Tetragonal BaYZn from first principles

BaYZn was built from BaCaZn (P4/mmm) by replacing Ca by Y.

Method
The geometry is from r2SCAN (our DFT code, 500 eV cutoff) under symmetry constraints. Values from PBEsol (our DFT code) follow a separate relaxation.

Computing times, on virtual CPUs of a shared AMD EPYC server
Method | k-points | One run
r2SCAN (our DFT code) | 10×10×3 | 41 s on 1 CPU
PBEsol (our DFT code) | 10×10×3 | 30 s on 1 CPU
OFR2 (VASP) | 10×10×3 | not given
r2SCAN+SOC (our DFT code) | 10×10×3 | 50 s on 2 CPUs
HSE06 (our DFT code) | 8×8×3 | 46 s on 4 CPUs
One run is the wall time to compute the 6-atom cell from scratch, at fixed geometry with those k-points, plus any analysis of its bands, orbitals and charges, which differs between methods.

The plasma energy is the unscreened one, from the bands' slopes on the Fermi surface, which was sampled on a fine grid of its own, and not on the k-mesh. It is not the plasmon's energy, which is shifted by transitions between bands. Among metals that have been measured, Drude fits to optical data mostly come within 10% of such values for simple and noble metals. They are up to about 40% lower for transition metals and their compounds, and lower still for strongly correlated ones. The mean over directions is a root mean square. The product ρλ of resistivity and mean free path follows from the Fermi surface alone, which was sampled on a fine grid of its own, and not on the k-mesh. It assumes one mean free path λ for all electrons, and gives neither ρ nor λ by itself. The smaller it is, the less resistivity a thin film's or wire's surfaces add. As a guide to real films it is rough: among metals that have been measured, fits to resistivity against thickness match it for some, and are larger for most, at times tenfold. The mean over directions is a harmonic one, and can be far from the value in any one direction: here the values in the basal plane and along c differ by a factor of up to 1.9.

Structure
data_BaYZn
_symmetry_space_group_name_H-M 'P4/mmm'
_symmetry_Int_Tables_number 123
_cell_length_a 3.778
_cell_length_b 3.778
_cell_length_c 14.041
_cell_angle_alpha 90
_cell_angle_beta 90
_cell_angle_gamma 90
loop_
_atom_site_label
_atom_site_fract_x
_atom_site_fract_y
_atom_site_fract_z
Y1 0.5 0.5 0.1158
Zn1 0 0 0
Zn2 0.5 0.5 0.5
Ba1 0 0 0.3506

Properties
Formation energy (eV/atom): r2SCAN gives −0.071, PBEsol gives −0.060
Volume per atom (Å³): r2SCAN gives 33.39, PBEsol gives 31.21
Drude plasma energy (mean over directions), in eV: r2SCAN gives 2.75, PBEsol gives 2.95
Resistivity times mean free path, ρλ (mean over directions), in 10⁻¹⁶ Ω m²: r2SCAN gives 20.8, PBEsol gives 18.5

It has no band gap in r2SCAN, and the states at the Fermi level are mainly Y d and Ba d. It has none in HSE06 either.

Stability
At 0 K, PBEsol finds an imaginary vibration in a supercell of 192 atoms, which may only come from too few k-points.